Computed properties of CuHf (Pm-3m)

CuHf was modelled from CuZr (Cm) by relaxing it anew from the CsCl type structure, then replacing Zr by Hf.

We optimised the atoms and lattice with plane-wave PBEsol in our DFT code, keeping the symmetry. We then ran r2SCAN (VASP) and the hybrid HSE06 (our DFT code) on the result. For comparison we relaxed it with the machine-learned potential PET-OMat-S.

Computing times, on virtual CPUs of a shared Intel Xeon (Granite Rapids) server
Method | k-points | One run
PBEsol (our DFT code) | 12×12×12 | 50 s on 1 CPU
r2SCAN (VASP) | 12×12×12 | not given
HSE06 (our DFT code) | 7×7×7 | 79 s on 1 CPU
PET-OMat-S | n/a | under 1 s on 1 CPU
One run is the wall time to compute the 2-atom cell from scratch, at fixed geometry with those k-points, plus any analysis of its bands, orbitals and charges, which differs between methods.

The density of states is a broadened average over interpolated bands, and can be 20% or more from the value at the Fermi level itself. The spins were started parallel, and another order may lie lower.

{"space_group": "Pm-3m (No. 221)", "abc_angstrom": [3.196, 3.196, 3.196], "angles": [90, 90, 90], "sites": [["Cu", "1a", 0, 0, 0], ["Hf", "1b", 0.5, 0.5, 0.5]]}

Property | Method and value
Formation energy (eV/atom) | PBEsol gives −0.094, PET-OMat-S gives −0.100
Spin moment per atom (μB) | PBEsol gives 0.19, r2SCAN gives 0.00, HSE06 gives 0.33
Volume per atom (Å³) | PBEsol gives 16.32, PET-OMat-S gives 16.91
Bulk modulus (GPa) | PBEsol gives 138, PET-OMat-S gives 124
Density of states at E_F (states/eV per atom) | PBEsol gives 1.28, r2SCAN gives 1.50
Shear modulus (GPa) | PBEsol gives 28, PET-OMat-S gives 29
Debye temperature from elasticity (K) | PBEsol gives 201, PET-OMat-S gives 205

It has no band gap in PBEsol, and the states at the Fermi level are mainly Hf d. In Quantum ESPRESSO, PBEsol gives a spin moment per atom of 0.00 μB and a density of states at E_F of 1.45 states/eV per atom. With 16×16×16 k-points in place of 12×12×12, PBEsol gives a spin moment per atom of 0.12 μB.

At 0 K, PBEsol finds no imaginary vibration at the zone centre, though PET-OMat-S finds it unstable, with imaginary vibration in a supercell of 16 atoms (down to 30i cm⁻¹).